Relaxed structures: Ag2SnGeTe4

In Ag2SnGeTe4, every Ge atom was replaced by Ti or Pb. Each began in the structure of Ag2SnGeTe4, and the atoms and the lattice relaxed within its symmetry.

Ag2SnGeTe4 (Fmm2), relaxed in PBEsol (our DFT code):
{"group": "Fmm2", "cell": {"a": 8.637, "b": 10.175, "c": 11.414}, "sites": [["Ag", "8b", 0.25, 0.25, 0.4988], ["Ge", "4a", 0, 0, 0.7561], ["Sn", "4a", 0, 0, 0.2245], ["Te", "8c", 0, 0.2245, 0.6462], ["Te", "8d", 0.2435, 0, 0.8983]]}

Ag2SnGeTe4 (Fmm2), relaxed in vdW-DF2 (SIESTA):
{"group": "Fmm2", "cell": {"a": 9.192, "b": 10.639, "c": 12.204}, "sites": [["Ag", "8b", 0.25, 0.25, 0.4995], ["Ge", "4a", 0, 0, 0.7567], ["Sn", "4a", 0, 0, 0.2322], ["Te", "8c", 0, 0.223, 0.6429], ["Te", "8d", 0.241, 0, 0.8968]]}

Ag2SnTiTe4 (Fmm2), relaxed in vdW-DF2 (SIESTA):
{"group": "Fmm2", "cell": {"a": 9.202, "b": 10.167, "c": 12.774}, "sites": [["Ag", "8b", 0.25, 0.25, 0.0016], ["Sn", "4a", 0, 0, 0.2356], ["Te", "8c", 0, 0.2068, 0.6412], ["Te", "8d", 0.2392, 0, 0.89], ["Ti", "4a", 0, 0, 0.7659]]}

Ag2SnPbTe4 (Fmm2), relaxed in r2SCAN (VASP):
{"group": "Fmm2", "cell": {"a": 9.664, "b": 9.733, "c": 12.432}, "sites": [["Ag", "8b", 0.25, 0.25, 0.008], ["Pb", "4a", 0, 0, 0.7573], ["Sn", "4a", 0, 0, 0.2584], ["Te", "8c", 0, 0.2253, 0.1205], ["Te", "8d", 0.2264, 0, 0.3972]]}

Ag2SnPbTe4 (Fmm2), relaxed in vdW-DF2 (SIESTA):
{"group": "Fmm2", "cell": {"a": 10.053, "b": 10.103, "c": 12.864}, "sites": [["Ag", "8b", 0.25, 0.25, 0.0082], ["Pb", "4a", 0, 0, 0.7572], ["Sn", "4a", 0, 0, 0.2587], ["Te", "8c", 0, 0.2292, 0.1197], ["Te", "8d", 0.2307, 0, 0.3977]]}

Ag2SnPbTe4 (Fmm2), held on the lattice of Ag2SnGeTe4, relaxed in PBEsol (our DFT code):
{"group": "Fmm2", "cell": {"a": 8.636, "b": 10.178, "c": 11.409}, "sites": [["Ag", "8b", 0.25, 0.25, 0.4955], ["Pb", "4a", 0, 0, 0.721], ["Sn", "4a", 0, 0, 0.2639], ["Te", "8c", 0, 0.2234, 0.137], ["Te", "8d", 0.2454, 0, 0.9087]]}

Ag2SnPbTe4 (Fmm2), held on the lattice of Ag2SnGeTe4, relaxed in r2SCAN (VASP):
{"group": "Fmm2", "cell": {"a": 8.607, "b": 10.254, "c": 11.798}, "sites": [["Ag", "8b", 0.25, 0.25, 0.4947], ["Pb", "4a", 0, 0, 0.724], ["Sn", "4a", 0, 0, 0.2627], ["Te", "8c", 0, 0.2213, 0.1393], ["Te", "8d", 0.2477, 0, 0.9062]]}

Ag2SnPbTe4 (Fmm2), held on the lattice of Ag2SnGeTe4, relaxed in vdW-DF2 (SIESTA):
{"group": "Fmm2", "cell": {"a": 9.209, "b": 10.632, "c": 12.195}, "sites": [["Ag", "8b", 0.25, 0.25, 0.4966], ["Pb", "4a", 0, 0, 0.7326], ["Sn", "4a", 0, 0, 0.2606], ["Te", "8c", 0, 0.2245, 0.134], ["Te", "8d", 0.2471, 0, 0.4064]]}
